Relaxed structures: TiTa2Ge2

Shear strain was applied to TiTa2Ge2 between [001] and [100]. The strain is the decrease of the right angle between them, in hundredths of a radian. Indices refer to the conventional cell of the ordered crystal (P4/mbm). Only the atoms relaxed in the strained cells.

TiTa2Ge2 (P4/mbm), relaxed in PBEsol (VASP):
{"group": "P4/mbm", "cell": {"a": 6.718, "c": 3.545}, "sites": [["Ge", "4g", 0.1342, 0.3658, 0], ["Ta", "4h", 0.1681, 0.6681, 0.5], ["Ti", "2a", 0, 0, 0]]}

TiTa2Ge2 (P4/mbm), relaxed in SCAN (VASP):
{"group": "P4/mbm", "cell": {"a": 6.737, "c": 3.527}, "sites": [["Ge", "4g", 0.134, 0.366, 0], ["Ta", "4h", 0.1683, 0.6683, 0.5], ["Ti", "2a", 0, 0, 0]]}

TiTa2Ge2 (P4/mbm), +2.25% shear strain between [001] and [100], relaxed in r2SCAN (VASP):
{"group": "P2_1/c", "cell": {"a": 3.568, "b": 6.749, "c": 6.75, "beta": 91.29}, "sites": [["Ge", "4e", 0.0026, 0.1336, 0.3663], ["Ta", "4e", 0.4986, 0.6684, 0.8313], ["Ti", "2a", 0, 0, 0]]}

TiTa2Ge2 (P4/mbm), +2.25% shear strain between [001] and [100], relaxed in PBEsol (VASP):
{"group": "P2_1/c", "cell": {"a": 3.545, "b": 6.718, "c": 6.718, "beta": 91.29}, "sites": [["Ge", "4e", 0.0025, 0.1341, 0.3658], ["Ta", "4e", 0.4987, 0.668, 0.8318], ["Ti", "2a", 0, 0, 0]]}

TiTa2Ge2 (P4/mbm), +4.5% shear strain between [001] and [100], relaxed in r2SCAN (VASP):
{"group": "P2_1/c", "cell": {"a": 3.569, "b": 6.749, "c": 6.751, "beta": 92.58}, "sites": [["Ge", "4e", 0.0052, 0.1335, 0.3661], ["Ta", "4e", 0.4973, 0.6681, 0.8309], ["Ti", "2a", 0, 0, 0]]}

TiTa2Ge2 (P4/mbm), +4.5% shear strain between [001] and [100], relaxed in PBEsol (VASP):
{"group": "P2_1/c", "cell": {"a": 3.546, "b": 6.718, "c": 6.72, "beta": 92.58}, "sites": [["Ge", "4e", 0.005, 0.1339, 0.3656], ["Ta", "4e", 0.4976, 0.6677, 0.8313], ["Ti", "2a", 0, 0, 0]]}

TiTa2Ge2 (P4/mbm), +6.75% shear strain between [001] and [100], relaxed in r2SCAN (VASP):
{"group": "P2_1/c", "cell": {"a": 3.57, "b": 6.749, "c": 6.753, "beta": 93.87}, "sites": [["Ge", "4e", 0.0077, 0.1332, 0.3658], ["Ta", "4e", 0.4962, 0.6675, 0.8301], ["Ti", "2a", 0, 0, 0]]}

TiTa2Ge2 (P4/mbm), +6.75% shear strain between [001] and [100], relaxed in PBEsol (VASP):
{"group": "P2_1/c", "cell": {"a": 3.547, "b": 6.718, "c": 6.722, "beta": 93.87}, "sites": [["Ge", "4e", 0.0076, 0.1336, 0.3653], ["Ta", "4e", 0.4966, 0.6672, 0.8305], ["Ti", "2a", 0, 0, 0]]}

TiTa2Ge2 (P4/mbm), +6.75% shear strain between [001] and [100], relaxed in SCAN (VASP):
{"group": "P2_1/c", "cell": {"a": 3.53, "b": 6.737, "c": 6.741, "beta": 93.87}, "sites": [["Ge", "4e", 0.0079, 0.1336, 0.3655], ["Ta", "4e", 0.4958, 0.6672, 0.8302], ["Ti", "2a", 0, 0, 0]]}
